Relaxed structures: NdCuSi

In NdCuSi, every Nd atom was replaced by Y, La or Gd. Each began in the structure of NdCuSi, and the atoms and the lattice relaxed within its symmetry.

NdCuSi (P4/nmm), spin-polarized, relaxed in PBEsol (VASP):
{"group": "P4/nmm", "origin": 2, "cell": {"a": 4.093, "c": 6.649}, "sites": [["Cu", "2a", 0.25, 0.75, 0], ["Nd", "2c", 0.25, 0.25, 0.6648], ["Si", "2c", 0.25, 0.25, 0.1975]]}

NdCuSi (P4/nmm), spin-polarized, relaxed in r2SCAN (VASP):
{"group": "P4/nmm", "origin": 2, "cell": {"a": 4.225, "c": 6.717}, "sites": [["Cu", "2a", 0.25, 0.75, 0], ["Nd", "2c", 0.25, 0.25, 0.6908], ["Si", "2c", 0.25, 0.25, 0.2006]]}

YCuSi (P4/nmm), relaxed in PBEsol (VASP):
{"group": "P4/nmm", "origin": 2, "cell": {"a": 4.044, "c": 6.547}, "sites": [["Cu", "2a", 0.25, 0.75, 0], ["Si", "2c", 0.25, 0.25, 0.2187], ["Y", "2c", 0.25, 0.25, 0.6815]]}

YCuSi (P4/nmm), relaxed in BEEF-vdW (VASP):
{"group": "P4/nmm", "origin": 2, "cell": {"a": 4.09, "c": 6.641}, "sites": [["Cu", "2a", 0.25, 0.75, 0], ["Si", "2c", 0.25, 0.25, 0.224], ["Y", "2c", 0.25, 0.25, 0.6799]]}

LaCuSi (P4/nmm), relaxed in PBEsol (VASP):
{"group": "P4/nmm", "origin": 2, "cell": {"a": 4.229, "c": 6.766}, "sites": [["Cu", "2a", 0.25, 0.75, 0], ["La", "2c", 0.25, 0.25, 0.6853], ["Si", "2c", 0.25, 0.25, 0.1947]]}

LaCuSi (P4/nmm), relaxed in BEEF-vdW (VASP):
{"group": "P4/nmm", "origin": 2, "cell": {"a": 4.314, "c": 6.848}, "sites": [["Cu", "2a", 0.25, 0.75, 0], ["La", "2c", 0.25, 0.25, 0.6875], ["Si", "2c", 0.25, 0.25, 0.2014]]}

LaCuSi (P4/nmm), relaxed in r2SCAN (VASP):
{"group": "P4/nmm", "origin": 2, "cell": {"a": 4.299, "c": 6.833}, "sites": [["Cu", "2a", 0.25, 0.75, 0], ["La", "2c", 0.25, 0.25, 0.6936], ["Si", "2c", 0.25, 0.25, 0.196]]}

GdCuSi (P4/nmm), spin-polarized, relaxed in PBEsol (VASP):
{"group": "P4/nmm", "origin": 2, "cell": {"a": 4.064, "c": 6.592}, "sites": [["Cu", "2a", 0.25, 0.75, 0], ["Gd", "2c", 0.25, 0.25, 0.6792], ["Si", "2c", 0.25, 0.25, 0.2131]]}

GdCuSi (P4/nmm), spin-polarized, relaxed in BEEF-vdW (VASP):
{"group": "P4/nmm", "origin": 2, "cell": {"a": 4.127, "c": 6.709}, "sites": [["Cu", "2a", 0.25, 0.75, 0], ["Gd", "2c", 0.25, 0.25, 0.6789], ["Si", "2c", 0.25, 0.25, 0.2165]]}

GdCuSi (P4/nmm), spin-polarized, relaxed in r2SCAN (VASP):
{"group": "P4/nmm", "origin": 2, "cell": {"a": 4.094, "c": 6.663}, "sites": [["Cu", "2a", 0.25, 0.75, 0], ["Gd", "2c", 0.25, 0.25, 0.6789], ["Si", "2c", 0.25, 0.25, 0.2104]]}
